Crystal record: TaNi2Cu (P4/mmm)

This crystal was derived from TiNi2Cu (P4/mmm) by replacing Ti by Ta.

r2SCAN: meta-GGA DFT (our DFT code), gave the structure
PBEsol: plane-wave DFT (our DFT code), relaxed for itself

Computing times, on virtual CPUs of a shared AMD EPYC server
Method | k-points | One run
r2SCAN (our DFT code) | 12×12×7 | 34 s on 1 CPU
r2SCAN (VASP) | 12×12×7 | not given
PBEsol (our DFT code) | 12×12×7 | 18 s on 1 CPU
OFR2 (VASP) | 12×12×7 | not given
r2SCAN (our DFT code, second run) | 12×12×7 | 16 s on 1 CPU
HSE06 (our DFT code) | 10×10×6 | 28 s on 4 CPUs
RPA@r2SCAN (VASP) | n/a | not given
One run is the wall time to compute the 4-atom cell from scratch, at fixed geometry with those k-points, plus any analysis of its bands, orbitals and charges, which differs between methods. The RPA's time for a cell covers about twenty starts of its program, on the primitive cell and several k-meshes, which count as one run.

The properties listed below are for a state with no moment on Ni. The plasma energy is the unscreened one, from the bands' slopes on the Fermi surface, which was sampled on a fine grid of its own, and not on the k-mesh. It is not the plasmon's energy, which is shifted by transitions between bands. Among metals that have been measured, Drude fits to optical data mostly come within 10% of such values for simple and noble metals. They are up to about 40% lower for transition metals and their compounds, and lower still for strongly correlated ones. The mean over directions is a root mean square. Spin-orbit coupling can matter with Ta: in tests on metals with 5d elements, it lowered the plasma energy by 5% typically and 17% at most. The product ρλ of resistivity and mean free path follows from the Fermi surface alone, which was sampled on a fine grid of its own, and not on the k-mesh. It assumes one mean free path λ for all electrons, and gives neither ρ nor λ by itself. The smaller it is, the less resistivity a thin film's or wire's surfaces add. As a guide to real films it is rough: among metals that have been measured, fits to resistivity against thickness match it for some, and are larger for most, at times tenfold. The mean over directions is a harmonic one. Spin-orbit coupling can matter with Ta: in tests on W and Pt, it raised ρλ by 10 to 25%.

data_TaNi2Cu
_symmetry_space_group_name_H-M 'P4/mmm'
_symmetry_Int_Tables_number 123
_cell_length_a 3.054
_cell_length_b 3.054
_cell_length_c 5.41
_cell_angle_alpha 90
_cell_angle_beta 90
_cell_angle_gamma 90
loop_
_atom_site_label
_atom_site_fract_x
_atom_site_fract_y
_atom_site_fract_z
Ta1 0 0 0
Ni1 0.5 0.5 0.2667
Cu1 0 0 0.5

Formation energy (eV/atom): r2SCAN gives −0.086, PBEsol gives −0.119
Volume per atom (Å³): r2SCAN gives 12.61, PBEsol gives 12.47
Drude plasma energy (mean over directions), in eV: r2SCAN gives 4.42, PBEsol gives 4.37
Resistivity times mean free path, ρλ (mean over directions), in 10⁻¹⁶ Ω m²: r2SCAN gives 9.0, PBEsol gives 8.7

It has no band gap in r2SCAN, and the states at the Fermi level are mainly Ni d and Ta d. It has none in HSE06 either.

At 0 K, PBEsol finds it unstable against strain. The RPA's numerical error is about 5 meV per atom in a crystal with a clear gap and 15 in one without, or at times three times that, so it doesn't resolve smaller differences. Its formation energies count from magnetic elements whose own energies can be 0.1 to 0.2 eV per atom off. In RPA@r2SCAN (VASP), at the r2SCAN geometry, this crystal's formation energy from the elements is −0.103 eV/atom.